Relaxed structures: TaMo3S8

In TaMo3S8, one S atom in 16 (site 1 of 4) was replaced by P or Br. All runs used one cell of 24 atoms, in which the atoms and the lattice relaxed.

TaMo3S8 (Pmm2), relaxed in PBE+D3(BJ) (VASP):
{"group": "Pmm2", "cell": {"a": 3.191, "b": 11.936, "c": 5.53}, "sites": [["Mo", "1b", 0, 0.5, 0.1666], ["Mo", "1c", 0.5, 0, 0.3341], ["Mo", "1d", 0.5, 0.5, 0.6666], ["S", "2g", 0, 0.1308, 0.1709], ["S", "2g", 0, 0.3703, 0.8332], ["S", "2h", 0.5, 0.1325, 0.6629], ["S", "2h", 0.5, 0.3703, 0.3333], ["Ta", "1a", 0, 0, 0.832]]}

TaMo3S8 (Pmm2), relaxed in rev-vdW-DF2 (CP2K):
{"group": "Pmm2", "cell": {"a": 3.225, "b": 12.231, "c": 5.587}, "sites": [["Mo", "1a", 0, 0, 0.3339], ["Mo", "1b", 0, 0.5, 0.6668], ["Mo", "1d", 0.5, 0.5, 0.1669], ["S", "2g", 0, 0.1295, 0.6644], ["S", "2g", 0, 0.3722, 0.3335], ["S", "2h", 0.5, 0.1283, 0.1691], ["S", "2h", 0.5, 0.3722, 0.8334], ["Ta", "1c", 0.5, 0, 0.8315]]}

P substituting for S (site 1 of 4) in TaMo3S8 (Pmm2), 1 in 16, relaxed in PBE+D3(BJ) (VASP):
24
Lattice="-6.3796 0 0 3.1898 -0.0041 5.5259 0 11.9025 -0.009" pbc="T T T"
Ta -3.236 0.002 0.942
Ta 0.046 0.002 0.942
S -3.196 4.389 0.913
S 0.006 4.389 0.913
S -3.186 7.487 0.907
S -0.003 7.487 0.907
Mo -4.785 5.945 1.829
Mo -1.595 5.935 1.83
S -1.595 1.566 1.874
P -4.785 1.682 1.885
S -4.785 10.284 1.861
S -1.595 10.338 1.865
Mo 1.595 0.028 3.639
Mo -1.595 0.01 3.722
S -1.595 4.385 3.67
S 1.595 4.383 3.657
S -1.595 7.481 3.674
S 1.595 7.483 3.676
S -3.197 1.571 4.596
S 0.007 1.571 4.596
Mo -3.19 5.93 4.592
Mo 0.001 5.93 4.592
S -3.204 10.349 4.569
S 0.014 10.349 4.569

P substituting for S (site 1 of 4) in TaMo3S8 (Pmm2), 1 in 16, relaxed in rev-vdW-DF2 (CP2K):
24
Lattice="-6.454 0 0 3.227 -0.0026 5.5875 0 12.2075 -0.0056" pbc="T T T"
S -3.231 4.533 0.924
S 0.004 4.533 0.924
S -3.225 7.659 0.92
S -0.002 7.659 0.92
Ta -3.269 -0.001 0.951
Ta 0.042 -0.001 0.951
S -1.614 1.562 1.885
P -4.841 1.662 1.897
Mo -4.841 6.1 1.851
Mo -1.614 6.094 1.852
S -4.841 10.588 1.877
S -1.614 10.637 1.88
Mo 1.614 0.025 3.683
S -1.614 4.53 3.713
S 1.614 4.529 3.706
S -1.614 7.655 3.716
S 1.614 7.656 3.717
Mo -1.614 0.006 3.765
Mo -3.227 6.091 4.646
Mo 0 6.091 4.646
S -3.237 10.643 4.631
S 0.01 10.643 4.631
S -3.233 1.576 4.655
S 0.006 1.576 4.655

Br substituting for S (site 1 of 4) in TaMo3S8 (Pmm2), 1 in 16, relaxed in PBE+D3(BJ) (VASP):
24
Lattice="-6.3828 0 0 3.1914 0.0041 5.5357 0 12.1025 0.009" pbc="T T T"
S -3.185 4.538 0.923
S -0.006 4.538 0.923
S -3.193 7.633 0.928
S 0.002 7.633 0.928
Ta -3.158 12.039 0.917
Ta -0.033 12.039 0.917
Mo -4.787 6.082 1.85
S -1.596 1.537 1.87
Br -4.787 1.749 1.867
Mo -1.596 6.087 1.852
S -4.787 10.522 1.878
S -1.596 10.452 1.867
S -1.596 4.533 3.696
S 1.596 4.54 3.703
S -1.596 7.639 3.692
S 1.596 7.637 3.69
Mo -1.596 12.045 3.696
Mo 1.596 12.06 3.732
S -3.182 1.518 4.596
S -0.009 1.518 4.596
Mo -3.19 6.09 4.616
Mo -0.002 6.09 4.616
S -3.199 10.483 4.601
S 0.008 10.483 4.601

Br substituting for S (site 1 of 4) in TaMo3S8 (Pmm2), 1 in 16, relaxed in rev-vdW-DF2 (CP2K):
24
Lattice="-6.4522 0 0 3.2261 0.0038 5.5931 0 12.3871 0.0081" pbc="T T T"
S -3.221 4.666 0.931
S -0.005 4.666 0.931
S -3.228 7.791 0.934
S 0.002 7.791 0.934
Ta -3.19 12.322 0.926
Ta -0.036 12.322 0.926
S -1.613 1.534 1.883
Br -4.839 1.762 1.879
Mo -4.839 6.226 1.866
Mo -1.613 6.23 1.868
S -1.613 10.732 1.877
S -4.839 10.812 1.888
S -1.613 4.662 3.731
S 1.613 4.669 3.737
S -1.613 7.796 3.728
S 1.613 7.794 3.726
Mo -1.613 12.325 3.736
Mo 1.613 12.342 3.775
S -3.218 1.521 4.655
S -0.008 1.521 4.655
Mo -3.224 6.233 4.661
Mo -0.002 6.233 4.661
S -3.234 10.756 4.66
S 0.008 10.756 4.66
